Relaxed structures: K2W3O9

A uniaxial stress strained K2W3O9 along [11-20]. Positive strain is tensile. Indices refer to the conventional cell of the ordered crystal (P-3m1). The atoms and the rest of the lattice relaxed, so that the only stress is the imposed one.

K2W3O9 (P-3m1), -0.5% uniaxial strain along [11-20], relaxed in PBEsol (VASP):
{"group": "C2/m", "cell": {"a": 9.523, "b": 5.465, "c": 6.744, "beta": 90.12}, "sites": [["K", "4i", 0.1667, 0.5, 0.6704], ["O", "2b", 0, 0.5, 0], ["O", "4e", 0.25, 0.25, 0], ["O", "4i", 0.1674, 0, 0.6654], ["O", "8j", 0.0836, 0.251, 0.3343], ["W", "2c", 0, 0, 0.5], ["W", "4i", 0.1665, 0.5, 0.1631]]}

K2W3O9 (P-3m1), -1% uniaxial strain along [11-20], relaxed in PBEsol (VASP):
{"group": "C2/m", "cell": {"a": 9.535, "b": 5.438, "c": 6.756, "beta": 90.24}, "sites": [["K", "4i", 0.1667, 0.5, 0.6705], ["O", "2b", 0, 0.5, 0], ["O", "4e", 0.25, 0.25, 0], ["O", "4i", 0.1676, 0, 0.6652], ["O", "8j", 0.0835, 0.251, 0.3342], ["W", "2c", 0, 0, 0.5], ["W", "4i", 0.1664, 0.5, 0.1631]]}

K2W3O9 (P-3m1), -1.5% uniaxial strain along [11-20], relaxed in PBEsol (VASP):
{"group": "C2/m", "cell": {"a": 9.546, "b": 5.41, "c": 6.769, "beta": 90.36}, "sites": [["K", "4i", 0.1667, 0.5, 0.6705], ["O", "2b", 0, 0.5, 0], ["O", "4e", 0.25, 0.25, 0], ["O", "4i", 0.1677, 0, 0.665], ["O", "8j", 0.0834, 0.251, 0.3342], ["W", "2c", 0, 0, 0.5], ["W", "4i", 0.1662, 0.5, 0.1631]]}

K2W3O9 (P-3m1), -1.5% uniaxial strain along [11-20], other dimensions held, relaxed in PBEsol (VASP):
{"group": "C2/m", "cell": {"a": 9.514, "b": 5.41, "c": 6.732, "beta": 90.0}, "sites": [["K", "4i", 0.1667, 0.5, 0.3296], ["O", "2b", 0, 0.5, 0], ["O", "4e", 0.25, 0.25, 0], ["O", "4i", 0.1676, 0, 0.3347], ["O", "8j", 0.0834, 0.251, 0.6659], ["W", "2c", 0, 0, 0.5], ["W", "4i", 0.1663, 0.5, 0.8369]]}
